Relaxed structures: PbH3BrClF

Hydrostatic pressure was applied to PbH3BrClF. The atoms and the lattice relaxed at each pressure.

PbH3BrClF (Pnma), relaxed in rVV10:
{"group": "Pnma", "cell": {"a": 10.428, "b": 6.846, "c": 7.949}, "sites": [["Br", "4c", 0.1527, 0.25, 0.4072], ["Cl", "4c", 0.2014, 0.75, 0.13], ["F", "4c", 0.0304, 0.25, 0.1887], ["H", "4c", 0.2089, 0.75, 0.5483], ["H", "8d", 0.0786, 0.0267, 0.867], ["Pb", "4c", 0.1446, 0.25, 0.9355]]}

PbH3BrClF (Pnma), relaxed in HSE06+D3(BJ):
{"group": "Pnma", "cell": {"a": 10.503, "b": 6.954, "c": 8.074}, "sites": [["Br", "4c", 0.1586, 0.25, 0.3871], ["Cl", "4c", 0.2131, 0.75, 0.1076], ["F", "4c", 0.044, 0.25, 0.1657], ["H", "4c", 0.2102, 0.75, 0.5091], ["H", "8d", 0.0742, 0.0341, 0.8562], ["Pb", "4c", 0.1394, 0.25, 0.9198]]}

PbH3BrClF (Pnma), at 1 GPa, relaxed in r2SCAN+D3(BJ):
{"group": "Pnma", "cell": {"a": 10.035, "b": 6.738, "c": 7.673}, "sites": [["Br", "4c", 0.1521, 0.25, 0.4342], ["Cl", "4c", 0.1928, 0.75, 0.1521], ["F", "4c", 0.0263, 0.25, 0.2126], ["H", "4c", 0.2016, 0.75, 0.5827], ["H", "8d", 0.0852, 0.0294, 0.8855], ["Pb", "4c", 0.1516, 0.25, 0.9624]]}

PbH3BrClF (Pnma), at 1 GPa, relaxed in rVV10:
{"group": "Pnma", "cell": {"a": 9.942, "b": 6.68, "c": 7.737}, "sites": [["Br", "4c", 0.1456, 0.25, 0.4379], ["Cl", "4c", 0.1908, 0.75, 0.1556], ["F", "4c", 0.0171, 0.25, 0.2159], ["H", "4c", 0.1996, 0.75, 0.5915], ["H", "8d", 0.0854, 0.0239, 0.8855], ["Pb", "4c", 0.1528, 0.25, 0.964]]}

PbH3BrClF (Pnma), at 1 GPa, relaxed in HSE06+D3(BJ):
{"group": "Pnma", "cell": {"a": 9.901, "b": 6.746, "c": 7.702}, "sites": [["Br", "4c", 0.1514, 0.25, 0.437], ["Cl", "4c", 0.1961, 0.75, 0.153], ["F", "4c", 0.0265, 0.25, 0.2137], ["H", "4c", 0.1986, 0.75, 0.5832], ["H", "8d", 0.0852, 0.0305, 0.8905], ["Pb", "4c", 0.1515, 0.25, 0.9673]]}

PbH3BrClF (Pnma), at 2 GPa, relaxed in r2SCAN+D3(BJ):
{"group": "Pnma", "cell": {"a": 9.758, "b": 6.574, "c": 7.53}, "sites": [["Br", "4c", 0.1485, 0.25, 0.4528], ["Cl", "4c", 0.1857, 0.75, 0.1673], ["F", "4c", 0.0187, 0.25, 0.2286], ["H", "4c", 0.1974, 0.75, 0.6073], ["H", "8d", 0.0879, 0.0264, 0.8941], ["Pb", "4c", 0.1555, 0.25, 0.9779]]}

PbH3BrClF (Pnma), at 2 GPa, relaxed in rVV10:
{"group": "Pnma", "cell": {"a": 9.698, "b": 6.538, "c": 7.596}, "sites": [["Br", "4c", 0.1427, 0.25, 0.4593], ["Cl", "4c", 0.1831, 0.75, 0.1729], ["F", "4c", 0.0101, 0.25, 0.234], ["H", "4c", 0.1959, 0.75, 0.6191], ["H", "8d", 0.0885, 0.0223, 0.8954], ["Pb", "4c", 0.1571, 0.25, 0.9823]]}

PbH3BrClF (Pnma), at 2 GPa, relaxed in HSE06+D3(BJ):
{"group": "Pnma", "cell": {"a": 9.639, "b": 6.578, "c": 7.535}, "sites": [["Br", "4c", 0.1485, 0.25, 0.4568], ["Cl", "4c", 0.1878, 0.75, 0.1693], ["F", "4c", 0.0188, 0.25, 0.2311], ["H", "4c", 0.1948, 0.75, 0.6105], ["H", "8d", 0.0883, 0.0275, 0.8996], ["Pb", "4c", 0.1559, 0.25, 0.9838]]}

PbH3BrClF (Pnma), at 4 GPa, relaxed in r2SCAN+D3(BJ):
{"group": "Pnma", "cell": {"a": 9.546, "b": 6.279, "c": 7.335}, "sites": [["Br", "4c", 0.147, 0.25, 0.4799], ["Cl", "4c", 0.1758, 0.75, 0.1907], ["F", "4c", 0.013, 0.25, 0.2531], ["H", "4c", 0.1978, 0.75, 0.6398], ["H", "8d", 0.0899, 0.0207, 0.9019], ["Pb", "4c", 0.1581, 0.25, 0.9975]]}

PbH3BrClF (Pnma), at 4 GPa, relaxed in rVV10:
{"group": "Pnma", "cell": {"a": 9.518, "b": 6.278, "c": 7.404}, "sites": [["Br", "4c", 0.1429, 0.25, 0.4863], ["Cl", "4c", 0.1722, 0.75, 0.1957], ["F", "4c", 0.0057, 0.25, 0.258], ["H", "4c", 0.1966, 0.75, 0.6506], ["H", "8d", 0.0908, 0.0182, 0.9026], ["Pb", "4c", 0.1596, 0.25, 0.0022]]}

PbH3BrClF (Pnma), at 4 GPa, relaxed in r2SCAN+rVV10:
{"group": "Pnma", "cell": {"a": 9.541, "b": 6.239, "c": 7.31}, "sites": [["Br", "4c", 0.1471, 0.25, 0.4823], ["Cl", "4c", 0.1743, 0.75, 0.1927], ["F", "4c", 0.0124, 0.25, 0.2553], ["H", "4c", 0.1983, 0.75, 0.6426], ["H", "8d", 0.0901, 0.0193, 0.9009], ["Pb", "4c", 0.158, 0.25, 0.9986]]}

PbH3BrClF (Pnma), at 4 GPa, relaxed in HSE06+D3(BJ):
{"group": "Pnma", "cell": {"a": 9.453, "b": 6.295, "c": 7.311}, "sites": [["Br", "4c", 0.1477, 0.25, 0.4797], ["Cl", "4c", 0.1772, 0.75, 0.1884], ["F", "4c", 0.0128, 0.25, 0.2521], ["H", "4c", 0.1958, 0.75, 0.6394], ["H", "8d", 0.09, 0.0218, 0.9038], ["Pb", "4c", 0.1582, 0.25, 0.999]]}
